Relaxed structures: HfTiN2

In HfTiN2, every Ti atom was replaced by Si or Zr. Each began in the structure of HfTiN2, and the atoms and the lattice relaxed within its symmetry.

HfZrN2 (P-6m2), held on the lattice of HfTiN2, relaxed in PBE (VASP):
{"group": "P-6m2", "cell": {"a": 3.058, "c": 5.281}, "sites": [["Hf", "1d", "1/3", "2/3", 0.5], ["N", "2i", "2/3", "1/3", 0.2534], ["Zr", "1a", 0, 0, 0]]}
